Computed properties of Mg6Sn5Bi (Immm)

The starting structure is a calculated one from the Alexandria database (agm006088925).

Structure relaxed by r2SCAN in our DFT code. Relaxed separately: PBEsol (our DFT code), the machine-learned potential PET-OMat-S and r2SCAN+D3(BJ) (our DFT code).

Computing times, on virtual CPUs of a shared AMD EPYC server
Method | k-points | One run
r2SCAN (our DFT code) | 7×7×7 | 2.5 min on 1 CPU
r2SCAN (VASP) | 7×7×7 | not given
PBEsol (our DFT code) | 7×7×7 | 1.9 min on 1 CPU
r2SCAN+D3(BJ) (our DFT code) | 7×7×7 | 79 s on 1 CPU
HSE06 (our DFT code) | 7×7×7 | 60 s on 16 CPUs
PET-OMat-S | n/a | under 1 s on 1 CPU
One run is the wall time to compute the 12-atom cell from scratch, at fixed geometry with those k-points, plus any analysis of its bands, orbitals and charges, which differs between methods.

The density of states is a broadened average over interpolated bands, and can be 20% or more from the value at the Fermi level itself.

The crystal is orthorhombic (Immm). Its primitive cell in fractional coordinates:
a, b, c = 4.598, 8.507, 8.819 Å; α, β, γ = 118.84°, 105.11°, 90°
Mg 0 0.2469 0
Mg 0 0.7531 0
Mg 0.3323 0.5813 0.6646
Mg 0.6677 0.4187 0.3354
Mg 0.3323 0.0833 0.6646
Mg 0.6677 0.9167 0.3354
Sn 0.5 0 0
Sn 0.162 0.162 0.324
Sn 0.838 0.838 0.676
Sn 0.8229 0.3229 0.6459
Sn 0.1771 0.6771 0.3541
Bi 0.5 0.5 0

Property | r2SCAN | PBEsol | PET-OMat-S | r2SCAN+D3(BJ)
Formation energy (eV/atom) | −0.071 | −0.160 | −0.109 | −0.098
Volume per atom (Å³) | 24.04 | 23.74 | 24.62 | 23.47
Bulk modulus (GPa) | n/a | 49 | 44 | n/a
Density of states within 0.4 eV of E_F (states/eV per atom) | 0.41 | 0.44 | n/a | 0.40
Shear modulus (GPa) | n/a | 11 | 7 | n/a
Debye temperature from elasticity (K) | n/a | 169 | 137 | n/a
Highest phonon at Γ (cm⁻¹) | n/a | 191 | 179 | n/a

It has no band gap in r2SCAN. It has none in HSE06 either.

At 0 K, PBEsol finds no imaginary vibration at the zone centre.